Relaxed structures from a DFT study of N on C's site in SiC (F-43m)

They can include metastable forms and reference structures, such as a clean host or a free molecule. Learned potentials proposed many of the starting structures, and made any amorphous part.

A periodic cell (C35NSi36, charge +1), relaxed in r2SCAN:
72
Lattice="0 -4.3567 8.7134 8.7134 0 4.3567 -4.3567 8.7134 0" pbc="T T T"
N 1.09 1.089 1.088
C -1.076 3.254 1.084
Si 2.191 -0.01 2.189
Si -0.014 2.192 2.192
Si -2.176 4.354 2.181
Si 2.175 4.367 2.179
Si -0.002 6.542 2.181
C 1.085 -1.075 3.252
C -1.079 1.084 3.253
C 3.252 1.095 3.255
C 1.092 3.254 3.256
C -1.089 5.447 3.263
C 3.269 5.448 3.268
C 1.088 7.629 3.268
Si 0.001 0.001 4.362
Si 4.351 -0.001 4.355
Si -2.179 2.182 4.354
Si 2.176 2.177 4.366
Si 6.529 2.178 4.357
Si -0.003 4.358 4.354
Si 4.356 4.354 4.356
Si -2.175 6.54 4.352
Si 2.178 6.539 4.354
C 3.263 -1.089 5.446
C 5.439 1.09 5.441
C -1.089 3.267 5.445
C 3.265 3.266 5.445
C 1.089 5.446 5.446
C 5.45 5.44 5.443
C -3.267 5.452 5.439
C 3.281 7.636 5.449
C 1.086 1.085 5.452
Si 0.002 -2.177 6.529
Si 4.355 -2.173 6.536
Si 2.181 0 6.541
Si 6.526 0.001 6.531
Si 0.001 2.181 6.539
Si 4.353 2.179 6.536
Si -2.177 4.361 6.526
Si 2.179 4.357 6.536
Si 4.36 6.528 6.533
C 1.083 -1.102 7.639
C 5.446 -1.089 7.625
C -1.089 1.09 7.626
C 3.265 1.089 7.628
C -3.261 3.283 7.636
C 1.088 3.271 7.626
C 5.446 3.266 7.621
C -1.101 5.443 7.637
C 3.269 5.448 7.621
Si 2.192 -2.163 8.701
Si 6.539 -2.177 8.712
Si 0.001 0.008 8.715
Si 4.355 0.002 8.712
Si -2.177 2.175 8.714
Si 2.179 2.184 8.714
Si 0.01 4.361 8.716
Si 4.358 4.358 8.71
C 5.453 -3.264 9.808
C 3.254 -1.099 9.808
C 7.626 -1.088 9.802
C 1.085 1.096 9.802
C 5.448 1.088 9.805
C -1.102 3.284 9.798
C 3.271 3.271 9.803
Si 4.362 -2.177 10.893
Si 6.537 0 10.893
Si 4.356 2.184 10.892
Si 2.184 4.356 10.894
C 7.639 -3.261 11.994
C 5.446 -1.09 11.98
Si 4.345 4.345 13.057

A periodic cell (C71NSi72, charge +1), relaxed in r2SCAN:
144
Lattice="-8.7134 -6.535 6.535 -8.7134 -6.535 -6.535 8.7134 -6.535 6.535" pbc="T T T"
C -9.79 -7.611 -5.443
Si -6.521 -6.549 -4.342
C -7.63 -7.61 -3.282
C -5.459 -5.442 -3.281
Si -13.07 -10.884 -2.179
Si -10.89 -8.71 -2.182
Si -6.53 -8.714 -2.179
Si -4.357 -6.542 -2.178
C -14.172 -11.984 -1.076
C -11.981 -9.8 -1.091
C -7.624 -9.798 -1.094
C -3.267 -9.805 -1.087
C -9.802 -7.621 -1.093
C -5.446 -7.626 -1.09
C -3.271 -5.448 -1.093
Si -13.061 -13.067 0.002
Si -10.889 -10.889 -0.003
Si -6.535 -10.891 -0.001
Si -2.188 -10.894 0.001
Si -8.713 -8.712 -0.002
Si -4.356 -8.715 0.003
Si 0 -8.705 0.002
Si -6.533 -6.536 0.002
Si -2.18 -6.537 0.001
Si -4.357 -4.358 -0.002
Si -0.003 -4.359 -0.002
Si -2.179 -2.179 -0.008
C -9.801 -14.159 1.091
C -14.172 -14.145 1.085
C -11.977 -11.98 1.089
C -7.624 -11.98 1.089
C -3.272 -11.981 1.088
N 1.089 -11.981 1.088
C -9.801 -9.8 1.087
C -5.449 -9.801 1.09
C -1.077 -9.816 1.085
C -7.625 -7.623 1.088
C -3.265 -7.628 1.091
C 1.089 -7.622 1.089
C -5.445 -5.446 1.089
C -1.091 -5.446 1.089
C -3.264 -3.264 1.087
C 1.089 -3.269 1.088
Si -13.07 -15.248 2.185
Si -10.889 -13.072 2.181
Si -6.535 -13.07 2.178
Si -2.187 -13.068 2.175
Si -13.062 -10.893 2.176
Si -8.715 -10.891 2.178
Si -4.361 -10.889 2.18
Si -0.015 -10.876 2.194
Si -10.893 -8.714 2.174
Si -6.536 -8.711 2.178
Si -2.179 -8.712 2.185
Si 2.177 -8.705 2.177
Si -8.715 -6.536 2.175
Si -4.356 -6.534 2.18
Si -0.002 -6.533 2.18
Si -2.179 -4.355 2.177
Si 2.18 -4.358 2.179
Si 0 -2.186 2.175
C -5.445 -16.335 3.268
C -11.981 -14.16 3.269
C -7.624 -14.163 3.272
C -3.267 -14.156 3.265
C -9.801 -11.982 3.268
C -5.448 -11.979 3.268
C -1.077 -11.985 3.253
C -11.982 -9.804 3.265
C -7.625 -9.797 3.271
C -3.269 -9.801 3.269
C 1.094 -9.816 3.254
C -9.803 -7.625 3.266
C -5.447 -7.621 3.27
C -1.09 -7.624 3.269
C 3.267 -7.626 3.265
C -3.271 -5.444 3.271
C 1.089 -5.446 3.266
C -1.089 -3.265 3.264
C 3.268 -3.267 3.268
Si -6.536 -6.532 4.348
Si -10.89 -15.251 4.36
Si -6.53 -15.247 4.356
Si -8.713 -13.071 4.358
Si -4.356 -13.066 4.354
Si 0.001 -13.068 4.364
Si -10.893 -10.895 4.355
Si -6.537 -10.89 4.357
Si -2.179 -10.884 4.357
Si 2.177 -10.893 4.364
Si -8.719 -8.713 4.355
Si -4.359 -8.71 4.359
Si -0.005 -8.712 4.357
Si 4.354 -8.716 4.354
Si -2.179 -6.53 4.359
Si 2.177 -6.536 4.355
Si 0.001 -4.355 4.354
Si 4.357 -4.36 4.358
C -9.802 -14.161 5.449
C -5.446 -14.158 5.444
C -7.625 -11.98 5.446
C -3.265 -11.978 5.441
C 1.088 -11.981 5.448
C -9.803 -9.802 5.444
C -5.447 -9.799 5.447
C -1.09 -9.8 5.446
C 3.266 -9.805 5.443
C -3.269 -7.621 5.448
C 1.089 -7.628 5.442
C 5.445 -7.626 5.443
C -1.087 -5.444 5.445
C 3.266 -5.447 5.444
C -9.79 -18.512 5.459
C -7.629 -16.351 5.46
C -7.619 -7.61 5.458
Si -6.52 -17.411 6.52
Si -4.357 -15.247 6.528
Si -6.534 -13.067 6.533
Si -2.18 -13.068 6.533
Si -4.356 -10.889 6.535
Si -0.002 -10.889 6.537
Si -6.537 -8.721 6.536
Si -2.179 -8.71 6.539
Si 2.177 -8.715 6.534
Si -8.728 -6.55 6.52
Si -0.001 -6.535 6.534
Si 4.353 -6.538 6.532
C -5.459 -16.35 7.628
C -3.271 -14.162 7.621
C -5.445 -11.98 7.623
C -1.091 -11.98 7.623
C -3.271 -9.798 7.625
C 1.089 -9.803 7.625
C 3.265 -7.625 7.622
Si -4.357 -13.071 8.712
Si -2.179 -10.892 8.714
Si 2.18 -10.889 8.711
Si 0.001 -8.714 8.715
Si 4.357 -8.711 8.709
C -3.264 -11.982 9.805
C 1.089 -11.981 9.8
C -1.089 -9.804 9.805
Si -2.179 -13.077 10.89
Si 0.001 -10.893 10.883

A periodic cell (C35NSi36, charge +1), relaxed in HSE06:
72
Lattice="0 -4.3567 8.7134 8.7134 0 4.3567 -4.3567 8.7134 0" pbc="T T T"
N 1.09 1.089 1.088
C -1.076 3.254 1.084
Si 2.191 -0.01 2.189
Si -0.014 2.192 2.192
Si -2.176 4.354 2.181
Si 2.175 4.367 2.179
Si -0.002 6.542 2.181
C 1.085 -1.075 3.252
C -1.079 1.084 3.253
C 3.252 1.095 3.255
C 1.092 3.254 3.256
C -1.089 5.447 3.263
C 3.269 5.448 3.268
C 1.088 7.629 3.268
Si 0.001 0.001 4.362
Si 4.351 -0.001 4.355
Si -2.179 2.182 4.354
Si 2.176 2.177 4.366
Si 6.529 2.178 4.357
Si -0.003 4.358 4.354
Si 4.356 4.354 4.356
Si -2.175 6.54 4.352
Si 2.178 6.539 4.354
C 3.263 -1.089 5.446
C 5.439 1.09 5.441
C -1.089 3.267 5.445
C 3.265 3.266 5.445
C 1.089 5.446 5.446
C 5.45 5.44 5.443
C -3.267 5.452 5.439
C 3.281 7.636 5.449
C 1.086 1.085 5.452
Si 0.002 -2.177 6.529
Si 4.355 -2.173 6.536
Si 2.181 0 6.541
Si 6.526 0.001 6.531
Si 0.001 2.181 6.539
Si 4.353 2.179 6.536
Si -2.177 4.361 6.526
Si 2.179 4.357 6.536
Si 4.36 6.528 6.533
C 1.083 -1.102 7.639
C 5.446 -1.089 7.625
C -1.089 1.09 7.626
C 3.265 1.089 7.628
C -3.261 3.283 7.636
C 1.088 3.271 7.626
C 5.446 3.266 7.621
C -1.101 5.443 7.637
C 3.269 5.448 7.621
Si 2.192 -2.163 8.701
Si 6.539 -2.177 8.712
Si 0.001 0.008 8.715
Si 4.355 0.002 8.712
Si -2.177 2.175 8.714
Si 2.179 2.184 8.714
Si 0.01 4.361 8.716
Si 4.358 4.358 8.71
C 5.453 -3.264 9.808
C 3.254 -1.099 9.808
C 7.626 -1.088 9.802
C 1.085 1.096 9.802
C 5.448 1.088 9.805
C -1.102 3.284 9.798
C 3.271 3.271 9.803
Si 4.362 -2.177 10.893
Si 6.537 0 10.893
Si 4.356 2.184 10.892
Si 2.184 4.356 10.894
C 7.639 -3.261 11.994
C 5.446 -1.09 11.98
Si 4.345 4.345 13.057

A periodic cell (C35NSi36, net moment 1 μB), relaxed in HSE06:
72
Lattice="0 -4.3567 8.7134 8.7134 0 4.3567 -4.3567 8.7134 0" pbc="T T T"
N 1.089 1.09 1.088
C -1.077 3.253 1.083
Si 2.191 -0.015 2.197
Si -0.013 2.196 2.197
Si -2.174 4.35 2.183
Si 2.176 4.364 2.184
Si -0.003 6.546 2.184
C 1.084 -1.078 3.255
C -1.079 1.084 3.253
C 3.254 1.096 3.256
C 1.093 3.256 3.257
C -1.089 5.447 3.263
C 3.269 5.448 3.269
C 1.088 7.629 3.268
Si -2.175 6.541 4.349
Si 0 -0.002 4.358
Si 4.349 -0.003 4.351
Si -2.178 2.184 4.35
Si 2.177 2.182 4.362
Si 6.53 2.18 4.354
Si -0.003 4.356 4.351
Si 4.355 4.353 4.355
Si 2.179 6.543 4.353
C 3.263 -1.089 5.446
C 1.087 1.086 5.449
C 5.438 1.09 5.442
C -1.088 3.266 5.444
C 3.265 3.267 5.446
C 1.089 5.447 5.447
C 5.451 5.442 5.443
C -3.266 5.45 5.441
C 3.28 7.636 5.451
Si 0.002 -2.174 6.532
Si 4.354 -2.171 6.539
Si 2.181 -0.002 6.543
Si 6.528 -0.001 6.535
Si 0.001 2.183 6.54
Si 4.352 2.181 6.539
Si -2.176 4.357 6.53
Si 2.179 4.356 6.539
Si 4.36 6.531 6.537
C 1.084 -1.1 7.636
C 5.445 -1.09 7.625
C -1.089 1.09 7.624
C 3.264 1.089 7.628
C -3.26 3.28 7.634
C 1.087 3.271 7.626
C 5.447 3.265 7.621
C -1.1 5.443 7.637
C 3.27 5.447 7.622
Si 2.191 -2.158 8.696
Si 6.539 -2.175 8.709
Si 0 0.005 8.711
Si 4.353 -0.002 8.709
Si -2.176 2.178 8.71
Si 2.179 2.186 8.713
Si 0.008 4.36 8.714
Si 4.358 4.356 8.708
C 5.453 -3.264 9.808
C 3.254 -1.099 9.809
C 7.625 -1.089 9.802
C 1.085 1.096 9.803
C 5.447 1.088 9.804
C -1.1 3.283 9.797
C 3.271 3.271 9.804
Si 4.361 -2.174 10.896
Si 6.537 -0.002 10.896
Si 4.356 2.186 10.895
Si 2.185 4.354 10.899
C 7.638 -3.261 11.994
C 5.446 -1.09 11.981
Si 4.345 4.341 13.052

A periodic cell (C35NSi36, charge +1), relaxed in DD-RSH-CAM:
72
Lattice="0 -4.3567 8.7134 8.7134 0 4.3567 -4.3567 8.7134 0" pbc="T T T"
N 1.09 1.089 1.088
C -1.076 3.254 1.084
Si 2.191 -0.01 2.189
Si -0.014 2.192 2.192
Si -2.176 4.354 2.181
Si 2.175 4.367 2.179
Si -0.002 6.542 2.181
C 1.085 -1.075 3.252
C -1.079 1.084 3.253
C 3.252 1.095 3.255
C 1.092 3.254 3.256
C -1.089 5.447 3.263
C 3.269 5.448 3.268
C 1.088 7.629 3.268
Si 0.001 0.001 4.362
Si 4.351 -0.001 4.355
Si -2.179 2.182 4.354
Si 2.176 2.177 4.366
Si 6.529 2.178 4.357
Si -0.003 4.358 4.354
Si 4.356 4.354 4.356
Si -2.175 6.54 4.352
Si 2.178 6.539 4.354
C 3.263 -1.089 5.446
C 5.439 1.09 5.441
C -1.089 3.267 5.445
C 3.265 3.266 5.445
C 1.089 5.446 5.446
C 5.45 5.44 5.443
C -3.267 5.452 5.439
C 3.281 7.636 5.449
C 1.086 1.085 5.452
Si 0.002 -2.177 6.529
Si 4.355 -2.173 6.536
Si 2.181 0 6.541
Si 6.526 0.001 6.531
Si 0.001 2.181 6.539
Si 4.353 2.179 6.536
Si -2.177 4.361 6.526
Si 2.179 4.357 6.536
Si 4.36 6.528 6.533
C 1.083 -1.102 7.639
C 5.446 -1.089 7.625
C -1.089 1.09 7.626
C 3.265 1.089 7.628
C -3.261 3.283 7.636
C 1.088 3.271 7.626
C 5.446 3.266 7.621
C -1.101 5.443 7.637
C 3.269 5.448 7.621
Si 2.192 -2.163 8.701
Si 6.539 -2.177 8.712
Si 0.001 0.008 8.715
Si 4.355 0.002 8.712
Si -2.177 2.175 8.714
Si 2.179 2.184 8.714
Si 0.01 4.361 8.716
Si 4.358 4.358 8.71
C 5.453 -3.264 9.808
C 3.254 -1.099 9.808
C 7.626 -1.088 9.802
C 1.085 1.096 9.802
C 5.448 1.088 9.805
C -1.102 3.284 9.798
C 3.271 3.271 9.803
Si 4.362 -2.177 10.893
Si 6.537 0 10.893
Si 4.356 2.184 10.892
Si 2.184 4.356 10.894
C 7.639 -3.261 11.994
C 5.446 -1.09 11.98
Si 4.345 4.345 13.057

A periodic cell (C35NSi36, net moment 1 μB), relaxed in DD-RSH-CAM:
72
Lattice="0 -4.3567 8.7134 8.7134 0 4.3567 -4.3567 8.7134 0" pbc="T T T"
N 1.089 1.09 1.088
C -1.077 3.253 1.083
Si 2.191 -0.015 2.197
Si -0.013 2.196 2.197
Si -2.174 4.35 2.183
Si 2.176 4.364 2.184
Si -0.003 6.546 2.184
C 1.084 -1.078 3.255
C -1.079 1.084 3.253
C 3.254 1.096 3.256
C 1.093 3.256 3.257
C -1.089 5.447 3.263
C 3.269 5.448 3.269
C 1.088 7.629 3.268
Si -2.175 6.541 4.349
Si 0 -0.002 4.358
Si 4.349 -0.003 4.351
Si -2.178 2.184 4.35
Si 2.177 2.182 4.362
Si 6.53 2.18 4.354
Si -0.003 4.356 4.351
Si 4.355 4.353 4.355
Si 2.179 6.543 4.353
C 3.263 -1.089 5.446
C 1.087 1.086 5.449
C 5.438 1.09 5.442
C -1.088 3.266 5.444
C 3.265 3.267 5.446
C 1.089 5.447 5.447
C 5.451 5.442 5.443
C -3.266 5.45 5.441
C 3.28 7.636 5.451
Si 0.002 -2.174 6.532
Si 4.354 -2.171 6.539
Si 2.181 -0.002 6.543
Si 6.528 -0.001 6.535
Si 0.001 2.183 6.54
Si 4.352 2.181 6.539
Si -2.176 4.357 6.53
Si 2.179 4.356 6.539
Si 4.36 6.531 6.537
C 1.084 -1.1 7.636
C 5.445 -1.09 7.625
C -1.089 1.09 7.624
C 3.264 1.089 7.628
C -3.26 3.28 7.634
C 1.087 3.271 7.626
C 5.447 3.265 7.621
C -1.1 5.443 7.637
C 3.27 5.447 7.622
Si 2.191 -2.158 8.696
Si 6.539 -2.175 8.709
Si 0 0.005 8.711
Si 4.353 -0.002 8.709
Si -2.176 2.178 8.71
Si 2.179 2.186 8.713
Si 0.008 4.36 8.714
Si 4.358 4.356 8.708
C 5.453 -3.264 9.808
C 3.254 -1.099 9.809
C 7.625 -1.089 9.802
C 1.085 1.096 9.803
C 5.447 1.088 9.804
C -1.1 3.283 9.797
C 3.271 3.271 9.804
Si 4.361 -2.174 10.896
Si 6.537 -0.002 10.896
Si 4.356 2.186 10.895
Si 2.185 4.354 10.899
C 7.638 -3.261 11.994
C 5.446 -1.09 11.981
Si 4.345 4.341 13.052
